Relaxed structures: InGaO3

One point defect at a time was put into InGaO3: Ga-on-In antisite; In interstitial. The perfect cell has 40 atoms. Its lattice was held, and the atoms relaxed.

InGaO3 (R-3), relaxed in PBEsol (Quantum ESPRESSO):
{"group": "R-3", "cell": {"a": 5.233, "c": 14.073}, "sites": [["Ga", "6c", 0, 0, 0.3508], ["In", "6c", 0, 0, 0.1377], ["O", "18f", 0.0233, 0.3099, 0.2546]]}

A neutral Ga-on-In antisite in InGaO3 (R-3), 40-atom cell, relaxed in PBEsol (Quantum ESPRESSO):
{"group": "R3", "cell": {"a": 10.465, "c": 14.073}, "sites": [["Ga", "3a", 0, 0, 0.1399], ["Ga", "3a", 0, 0, 0.3483], ["Ga", "3a", 0, 0, 0.6482], ["Ga", "9b", 0.1656, 0.334, 0.9818], ["Ga", "9b", 0.1683, 0.3374, 0.6859], ["In", "3a", 0, 0, 0.8625], ["In", "9b", 0.0007, 0.5001, 0.1385], ["In", "9b", 0.0044, 0.5032, 0.8617], ["O", "9b", 0.0093, 0.3564, 0.7439], ["O", "9b", 0.0099, 0.8348, 0.0821], ["O", "9b", 0.0132, 0.8561, 0.7459], ["O", "9b", 0.0211, 0.1784, 0.5877], ["O", "9b", 0.0246, 0.6784, 0.5904], ["O", "9b", 0.1521, 0.014, 0.2509], ["O", "9b", 0.1541, 0.4761, 0.587], ["O", "9b", 0.177, 0.691, 0.0778]]}

A neutral In interstitial in InGaO3 (R-3), 40-atom cell, relaxed in PBEsol (Quantum ESPRESSO):
{"group": "R-3", "cell": {"a": 10.465, "c": 14.073}, "sites": [["Ga", "6c", 0, 0, 0.1862], ["Ga", "18f", 0.0019, 0.4954, 0.8518], ["In", "3a", 0, 0, 0], ["In", "6c", 0, 0, 0.3996], ["In", "18f", 0.0147, 0.5041, 0.3651], ["O", "18f", 0.0024, 0.3582, 0.2452], ["O", "18f", 0.0038, 0.16, 0.0971], ["O", "18f", 0.0143, 0.8028, 0.5793], ["O", "18f", 0.0341, 0.8695, 0.261]]}
